Orthorhombic BaTl2Te4 from first principles

BaTl2Te4 was modelled from BaIn2Te4 (Cccm) by replacing In by Tl.

The geometry is from HSE06 (our DFT code, 420 eV cutoff) under symmetry constraints. Single-point runs followed with r2SCAN+SOC (our DFT code). Values from r2SCAN (our DFT code) and the machine-learned potential PET-OMAD-S follow a separate relaxation.

Computing times, on virtual CPUs of a shared AMD EPYC server
Method | k-points | One run
HSE06 (our DFT code) | 5×5×3 | 51 s on 12 CPUs
HSE06 (VASP) | 3×3×2 | not given
r2SCAN (our DFT code) | 5×5×3 | 65 s on 2 CPUs
MS-B86bl (VASP) | 5×5×3 | not given
r2SCAN+SOC (our DFT code) | 5×5×3 | 64 s on 6 CPUs
PET-OMAD-S | n/a | 1.2 s on 1 CPU
One run is the wall time to compute the 14-atom cell from scratch, at fixed geometry with those k-points, plus any analysis of its bands, orbitals and charges, which differs between methods. Semilocal runs correct the energies, forces and stresses of HSE06 (VASP) for a coarse k-mesh, and a single run's time leaves them out.

The crystal is orthorhombic (Cccm). Its primitive cell in extended XYZ format, in Å:
14
Lattice="3.659 -6.0909 0 3.659 6.0909 0 0 0 12.4011" pbc="T T T"
Tl 3.679 -2.789 0
Tl 3.639 2.789 0
Tl 3.679 2.789 6.201
Tl 3.639 -2.789 6.201
Te 1.829 3.045 2.225
Te 1.829 3.045 10.176
Te 1.829 -3.045 3.976
Te 1.829 -3.045 8.425
Te 1.603 -0.855 0
Te 5.715 0.855 0
Te 1.603 0.855 6.201
Te 5.715 -0.855 6.201
Ba 0 0 3.1
Ba 0 0 9.301

At 0 K, PET-OMAD-S finds no imaginary vibration in a supercell of 56 atoms.

Property | HSE06 | r2SCAN | r2SCAN+SOC | PET-OMAD-S
Band gap (eV) | 0.68 | 0.28 | 0.20 | n/a
Formation energy (eV/atom) | −0.707 | −0.729 | n/a | −0.545
Volume per atom (Å³) | 39.48 | 39.69 | n/a | 37.09
Bulk modulus (GPa) | n/a | n/a | n/a | 21

In HSE06 the gap is indirect; the valence edge is mainly Te p.